Relaxed structures: SnS2

In SnS2, every Sn atom was replaced by Si or Hf. Each began in the structure of SnS2, and the atoms and the lattice relaxed within its symmetry.

HfS2 (P-3m1), relaxed in LDA (ABINIT):
{"group": "P-3m1", "cell": {"a": 3.55, "c": 5.677}, "sites": [["Hf", "1a", 0, 0, 0], ["S", "2d", "1/3", "2/3", 0.2538]]}
